Relaxed structures: Pb4SnSTe4

A uniaxial stress strained Pb4SnSTe4 along [001]. Positive strain is tensile. Indices refer to the conventional cell of the ordered crystal (I4/mmm). The atoms and the rest of the lattice relaxed, so that the only stress is the imposed one.

Pb4SnSTe4 (I4/mmm), unstable to distortion according to a learned potential, relaxed in PBEsol (VASP):
{"group": "I4/mmm", "cell": {"a": 4.486, "c": 31.505}, "sites": [["Pb", "4e", 0, 0, 0.0922], ["Pb", "4e", 0, 0, 0.2986], ["S", "2a", 0, 0, 0], ["Sn", "2b", 0, 0, 0.5], ["Te", "4e", 0, 0, 0.197], ["Te", "4e", 0, 0, 0.4016]]}

Pb4SnSTe4 (I4/mmm), unstable to distortion according to a learned potential, relaxed in r2SCAN (VASP):
{"group": "I4/mmm", "cell": {"a": 4.551, "c": 31.943}, "sites": [["Pb", "4e", 0, 0, 0.092], ["Pb", "4e", 0, 0, 0.2988], ["S", "2a", 0, 0, 0], ["Sn", "2b", 0, 0, 0.5], ["Te", "4e", 0, 0, 0.1975], ["Te", "4e", 0, 0, 0.4022]]}

Pb4SnSTe4 (I4/mmm), unstable to distortion according to a learned potential, relaxed in LDA (SIESTA):
{"group": "I4/mmm", "cell": {"a": 4.464, "c": 31.366}, "sites": [["Pb", "4e", 0, 0, 0.0925], ["Pb", "4e", 0, 0, 0.2986], ["S", "2a", 0, 0, 0], ["Sn", "2b", 0, 0, 0.5], ["Te", "4e", 0, 0, 0.1969], ["Te", "4e", 0, 0, 0.4012]]}

Pb4SnSTe4 (I4/mmm), -0.8% uniaxial strain along [001], relaxed in HSE06 (VASP):
{"group": "I4/mmm", "cell": {"a": 4.537, "c": 31.594}, "sites": [["Pb", "4e", 0, 0, 0.0921], ["Pb", "4e", 0, 0, 0.2988], ["S", "2a", 0, 0, 0], ["Sn", "2b", 0, 0, 0.5], ["Te", "4e", 0, 0, 0.1973], ["Te", "4e", 0, 0, 0.4019]]}

Pb4SnSTe4 (I4/mmm), -0.8% uniaxial strain along [001], relaxed in PBEsol (VASP):
{"group": "I4/mmm", "cell": {"a": 4.488, "c": 31.253}, "sites": [["Pb", "4e", 0, 0, 0.0924], ["Pb", "4e", 0, 0, 0.2987], ["S", "2a", 0, 0, 0], ["Sn", "2b", 0, 0, 0.5], ["Te", "4e", 0, 0, 0.1969], ["Te", "4e", 0, 0, 0.4015]]}

Pb4SnSTe4 (I4/mmm), -0.8% uniaxial strain along [001], relaxed in r2SCAN (VASP):
{"group": "I4/mmm", "cell": {"a": 4.553, "c": 31.689}, "sites": [["Pb", "4e", 0, 0, 0.0922], ["Pb", "4e", 0, 0, 0.2989], ["S", "2a", 0, 0, 0], ["Sn", "2b", 0, 0, 0.5], ["Te", "4e", 0, 0, 0.1974], ["Te", "4e", 0, 0, 0.402]]}

Pb4SnSTe4 (I4/mmm), -0.8% uniaxial strain along [001], relaxed in LDA (SIESTA):
{"group": "I4/mmm", "cell": {"a": 4.465, "c": 31.116}, "sites": [["Pb", "4e", 0, 0, 0.0927], ["Pb", "4e", 0, 0, 0.2987], ["S", "2a", 0, 0, 0], ["Sn", "2b", 0, 0, 0.5], ["Te", "4e", 0, 0, 0.1968], ["Te", "4e", 0, 0, 0.4012]]}

Pb4SnSTe4 (I4/mmm), -1.6% uniaxial strain along [001], relaxed in HSE06 (VASP):
{"group": "I4/mmm", "cell": {"a": 4.539, "c": 31.339}, "sites": [["Pb", "4e", 0, 0, 0.0923], ["Pb", "4e", 0, 0, 0.2988], ["S", "2a", 0, 0, 0], ["Sn", "2b", 0, 0, 0.5], ["Te", "4e", 0, 0, 0.1972], ["Te", "4e", 0, 0, 0.4018]]}

Pb4SnSTe4 (I4/mmm), -1.6% uniaxial strain along [001], relaxed in PBEsol (VASP):
{"group": "I4/mmm", "cell": {"a": 4.49, "c": 31.001}, "sites": [["Pb", "4e", 0, 0, 0.0925], ["Pb", "4e", 0, 0, 0.2987], ["S", "2a", 0, 0, 0], ["Sn", "2b", 0, 0, 0.5], ["Te", "4e", 0, 0, 0.1968], ["Te", "4e", 0, 0, 0.4014]]}

Pb4SnSTe4 (I4/mmm), -1.6% uniaxial strain along [001], relaxed in r2SCAN (VASP):
{"group": "I4/mmm", "cell": {"a": 4.556, "c": 31.433}, "sites": [["Pb", "4e", 0, 0, 0.0923], ["Pb", "4e", 0, 0, 0.299], ["S", "2a", 0, 0, 0], ["Sn", "2b", 0, 0, 0.5], ["Te", "4e", 0, 0, 0.1973], ["Te", "4e", 0, 0, 0.4019]]}

Pb4SnSTe4 (I4/mmm), -1.6% uniaxial strain along [001], relaxed in LDA (SIESTA):
{"group": "I4/mmm", "cell": {"a": 4.467, "c": 30.865}, "sites": [["Pb", "4e", 0, 0, 0.0928], ["Pb", "4e", 0, 0, 0.2987], ["S", "2a", 0, 0, 0], ["Sn", "2b", 0, 0, 0.5], ["Te", "4e", 0, 0, 0.1968], ["Te", "4e", 0, 0, 0.4011]]}

Pb4SnSTe4 (I4/mmm), -2.4% uniaxial strain along [001], relaxed in HSE06 (VASP):
{"group": "I4/mmm", "cell": {"a": 4.542, "c": 31.085}, "sites": [["Pb", "4e", 0, 0, 0.0924], ["Pb", "4e", 0, 0, 0.2989], ["S", "2a", 0, 0, 0], ["Sn", "2b", 0, 0, 0.5], ["Te", "4e", 0, 0, 0.1971], ["Te", "4e", 0, 0, 0.4017]]}

Pb4SnSTe4 (I4/mmm), -2.4% uniaxial strain along [001], relaxed in PBEsol (VASP):
{"group": "I4/mmm", "cell": {"a": 4.492, "c": 30.749}, "sites": [["Pb", "4e", 0, 0, 0.0925], ["Pb", "4e", 0, 0, 0.2988], ["S", "2a", 0, 0, 0], ["Sn", "2b", 0, 0, 0.5], ["Te", "4e", 0, 0, 0.1968], ["Te", "4e", 0, 0, 0.4013]]}

Pb4SnSTe4 (I4/mmm), -2.4% uniaxial strain along [001], relaxed in r2SCAN (VASP):
{"group": "I4/mmm", "cell": {"a": 4.558, "c": 31.177}, "sites": [["Pb", "4e", 0, 0, 0.0925], ["Pb", "4e", 0, 0, 0.299], ["S", "2a", 0, 0, 0], ["Sn", "2b", 0, 0, 0.5], ["Te", "4e", 0, 0, 0.1972], ["Te", "4e", 0, 0, 0.4018]]}

Pb4SnSTe4 (I4/mmm), -2.4% uniaxial strain along [001], relaxed in LDA (SIESTA):
{"group": "I4/mmm", "cell": {"a": 4.468, "c": 30.614}, "sites": [["Pb", "4e", 0, 0, 0.0929], ["Pb", "4e", 0, 0, 0.2988], ["S", "2a", 0, 0, 0], ["Sn", "2b", 0, 0, 0.5], ["Te", "4e", 0, 0, 0.1968], ["Te", "4e", 0, 0, 0.4011]]}

Pb4SnSTe4 (I4/mmm), -2.4% uniaxial strain along [001], other dimensions held, relaxed in HSE06 (VASP):
{"group": "I4/mmm", "cell": {"a": 4.536, "c": 31.085}, "sites": [["Pb", "4e", 0, 0, 0.0924], ["Pb", "4e", 0, 0, 0.2989], ["S", "2a", 0, 0, 0], ["Sn", "2b", 0, 0, 0.5], ["Te", "4e", 0, 0, 0.1971], ["Te", "4e", 0, 0, 0.4016]]}

Pb4SnSTe4 (I4/mmm), -2.4% uniaxial strain along [001], other dimensions held, relaxed in PBEsol (VASP):
{"group": "I4/mmm", "cell": {"a": 4.486, "c": 30.749}, "sites": [["Pb", "4e", 0, 0, 0.0926], ["Pb", "4e", 0, 0, 0.2988], ["S", "2a", 0, 0, 0], ["Sn", "2b", 0, 0, 0.5], ["Te", "4e", 0, 0, 0.1968], ["Te", "4e", 0, 0, 0.4013]]}

Pb4SnSTe4 (I4/mmm), -2.4% uniaxial strain along [001], other dimensions held, relaxed in r2SCAN (VASP):
{"group": "I4/mmm", "cell": {"a": 4.55, "c": 31.177}, "sites": [["Pb", "4e", 0, 0, 0.0924], ["Pb", "4e", 0, 0, 0.299], ["S", "2a", 0, 0, 0], ["Sn", "2b", 0, 0, 0.5], ["Te", "4e", 0, 0, 0.1972], ["Te", "4e", 0, 0, 0.4018]]}

Pb4SnSTe4 (I4/mmm), -2.4% uniaxial strain along [001], other dimensions held, relaxed in LDA (SIESTA):
{"group": "I4/mmm", "cell": {"a": 4.464, "c": 30.614}, "sites": [["Pb", "4e", 0, 0, 0.0928], ["Pb", "4e", 0, 0, 0.2988], ["S", "2a", 0, 0, 0], ["Sn", "2b", 0, 0, 0.5], ["Te", "4e", 0, 0, 0.1968], ["Te", "4e", 0, 0, 0.4011]]}
